Computed properties of AlRhCu6 (P-6m2)

AlRhCu6 was derived from IrRhCu6 (P-6m2; itself made from RhCu3 by substitution) by replacing Ir by Al.

How was it computed?
We optimised the atoms and lattice with plane-wave PBEsol in our DFT code, keeping the symmetry. For comparison we relaxed it with the machine-learned potential MACE-MPA-0 and PBE (VASP).

Computing times, on virtual CPUs of a shared Intel Xeon (Granite Rapids) server
Method | k-points | One run
PBEsol (our DFT code) | 9×9×10 | 3.1 min on 1 CPU
PBE (VASP) | 9×9×10 | not given
r2SCAN (our DFT code) | 9×9×10 | 1.9 min on 2 CPUs
MACE-MPA-0 | n/a | under 1 s on 1 CPU
One run is the wall time to compute the 8-atom cell from scratch, at fixed geometry with those k-points, plus any analysis of its bands, orbitals and charges, which differs between methods.

The resistivity is only the part that phonons cause in a perfect, ordered crystal, by the Boltzmann equation with harmonic phonons and no thermal expansion. In tests, half of 39 compounds measured 1.2 to 2 times PBEsol's, in part from their defects. A third measured more, carbides often several times as much, and a few somewhat less. The mean over directions is the inverse of the mean conductivity, and is near a polycrystal's value.

Where are the atoms?
{"space_group": "P-6m2 (No. 187)", "abc_angstrom": [5.147, 5.147, 4.176], "angles": [90, 90, 120], "sites": [["Cu", "3k", 0.3297, 0.1648, 0.5], ["Cu", "3j", 0.1651, 0.3301, 0], ["Rh", "1d", 0.3333, 0.6667, 0.5], ["Al", "1e", 0.6667, 0.3333, 0]]}

What is known of its stability?
At 0 K, PBEsol finds no imaginary vibration in a supercell of 96 atoms.

What does the calculation predict?
Method | Formation energy (eV/atom) | Volume per atom (Å³) | Resistivity from phonons at 300 K (mean over directions), in μΩ cm | Bulk modulus (GPa)
PBEsol | −0.086 | 11.97 | 8.49 | 175
MACE-MPA-0 | −0.078 | 12.57 | n/a | 143
PBE | −0.084 | 12.60 | n/a | n/a

It has no band gap in PBEsol, and the states at the Fermi level are mainly Rh d and Cu d.